Relaxed structures: InGaAs2

One point defect at a time was put into InGaAs2: In vacancy (site 1 of 2); In vacancy (site 2 of 2); As interstitial. The perfect cell has 24 atoms. Its lattice was held, and the atoms relaxed.

InGaAs2 (P-4m2), relaxed in PBEsol:
{"group": "P-4m2", "cell": {"a": 4.149, "c": 17.679}, "sites": [["As", "2g", 0, 0.5, 0.2686], ["As", "2g", 0, 0.5, 0.5773], ["As", "2g", 0, 0.5, 0.9106], ["Ga", "1d", 0, 0, 0.5], ["Ga", "2f", 0.5, 0.5, 0.3453], ["In", "1b", 0.5, 0.5, 0], ["In", "2e", 0, 0, 0.1787]]}

A neutral In vacancy (site 1 of 2) in InGaAs2 (P-4m2), 24-atom cell, relaxed in PBEsol:
{"group": "I-42m", "cell": {"a": 5.868, "c": 35.359}, "sites": [["As", "8i", 0.2018, 0.2018, 0.9631], ["As", "8i", 0.2457, 0.2457, 0.6308], ["As", "8i", 0.2483, 0.2483, 0.7898], ["Ga", "4d", 0, 0.5, 0.25], ["Ga", "4e", 0, 0, 0.1692], ["Ga", "4e", 0, 0, 0.329], ["In", "2b", 0, 0, 0.5], ["In", "8h", 0, 0.5, 0.0834]]}

A neutral In vacancy (site 2 of 2) in InGaAs2 (P-4m2), 24-atom cell, relaxed in PBEsol:
23
Lattice="-4.1495 4.1495 0 -4.1495 -4.1495 0 4.1495 0 17.6793" pbc="T T T"
In -2.075 -2.075 0.211
In -2.075 2.075 0.211
As -4.149 -2.458 1.865
As -4.149 2.458 1.865
In -4.149 0 3.047
As -6.444 0 4.54
As -1.855 0 4.54
Ga -2.075 -2.075 5.912
Ga -2.075 2.075 5.912
As -4.149 -2.043 7.353
As -4.149 2.043 7.353
Ga 0 0 8.719
Ga -4.149 0 8.774
As -2.062 0 10.156
As 2.062 0 10.156
Ga -2.075 -2.075 11.567
Ga -2.075 2.075 11.567
As 0 -2.097 12.958
As 0 2.097 12.958
In -4.149 0 14.647
In 0 0 14.566
As -2.038 0 16.219
As 2.038 0 16.219

A neutral As interstitial in InGaAs2 (P-4m2), 24-atom cell, relaxed in PBEsol:
25
Lattice="-4.1495 4.1495 0 -4.1495 -4.1495 0 4.1495 0 17.6793" pbc="T T T"
In -2.186 1.858 0.038
As -4.121 -1.078 0.631
As -4.322 1.872 1.584
As -3.149 -2.176 2.546
In -0.302 -0.163 3.177
In -4.374 -0.014 3.511
As -6.515 -0.087 4.918
As -2.185 0.048 4.948
Ga -2.139 -2.107 6.175
Ga -2.049 2.084 6.3
As -4.194 2.064 7.517
As -4.142 -2.081 7.607
Ga -4.168 0.025 8.879
Ga -0.03 -0.036 8.891
As -2.105 0 10.213
As 2.068 -0.004 10.199
Ga -2.115 -2.083 11.539
Ga -2.041 2.079 11.524
As 0.012 -1.957 12.779
As -0.01 2.059 12.902
In -4.066 0.115 14.261
In 0.037 -0.007 14.511
As -2.135 -0.266 15.93
As 2.243 0.006 15.9
In -1.955 1.926 17.25
